Relaxed structures: V3Si

Biaxial strain was applied to V3Si in the (001) plane. Positive strain is tensile. The atoms and the rest of the lattice relaxed, so that the only stress is the imposed one.

V3Si (Pm-3n), +2% biaxial strain in the (001) plane, relaxed in PBEsol (VASP):
{"group": "P4_2/mmc", "cell": {"a": 4.744, "c": 4.561}, "sites": [["Si", "2c", 0, 0.5, 0], ["V", "2e", 0, 0, 0.25], ["V", "4k", 0.2572, 0.5, 0.5]]}

V3Si (Pm-3n), +3% biaxial strain in the (001) plane, relaxed in PBEsol (VASP):
{"group": "P4_2/mmc", "cell": {"a": 4.791, "c": 4.532}, "sites": [["Si", "2c", 0, 0.5, 0], ["V", "2e", 0, 0, 0.25], ["V", "4k", 0.2584, 0.5, 0.5]]}

V3Si (Pm-3n), +3% biaxial strain in the (001) plane, other dimensions held, relaxed in PBEsol (VASP):
{"group": "P4_2/mmc", "cell": {"a": 4.791, "c": 4.651}, "sites": [["Si", "2c", 0, 0.5, 0], ["V", "2e", 0, 0, 0.25], ["V", "4k", 0.2563, 0.5, 0.5]]}
